Crystal record: AuAlS3 (Cc)

AuAlS3 was derived from AuGaS3 (Cc; itself made from Au2O3 by substitution) by replacing Ga by Al.

How was it computed?
Structure relaxed by PBEsol in the program VASP. Also run on that structure: the hybrid HSE06@PBE (GPAW). Relaxed separately: the machine-learned potential PET-MAD-S 1.6.

Computing times, on virtual CPUs of a shared server
Method | k-points | One run
PBEsol (VASP) | 6×6×4 | not given
HSE06@PBE (GPAW) | 3×3×3 | 2.5 min on 2 CPUs
PET-MAD-S 1.6 | n/a | under 1 s on 1 CPU
One run is the wall time to compute the 10-atom cell from scratch, at fixed geometry with those k-points, plus any analysis of its bands, orbitals and charges, which differs between methods.

The HSE06@PBE k-mesh misses a band edge, which was reached by a step of 0.17 eV along the PBEsol bands. The formation energy's elemental references include the S8 molecule.

Where are the atoms?
The crystal is monoclinic (Cc). Its primitive cell in extended XYZ format, in Å:
10
Lattice="2.732 -5.6302 0.0467 2.732 5.6302 0.0467 -2.5705 0 6.2675" pbc="T T T"
S 1.761 1.589 0.287
S 0.476 -1.589 3.421
S 0.478 4.424 5.408
S 2.826 -1.351 1.082
S 1.54 1.351 4.215
S 1.763 -4.424 2.274
Al 0.058 -0.234 5.303
Al 1.344 0.234 2.169
Au 3.767 2.79 0.695
Au 2.482 -2.79 3.829

Al has 5 S at 2.34 to 2.51 Å; Au has 4 S at 2.37 to 2.38 Å.

What is known of its stability?
At 0 K, PET-MAD-S 1.6 finds no imaginary vibration in a supercell of 80 atoms.

What does the calculation predict?
Method | Band gap (eV) | Formation energy (eV/atom) | Volume per atom (Å³) | Bulk modulus (GPa)
PBEsol | 0.12 | −0.440 | 19.42 | n/a
HSE06@PBE | 0.98 | n/a | n/a | n/a
PET-MAD-S 1.6 | n/a | −0.525 | 20.45 | 41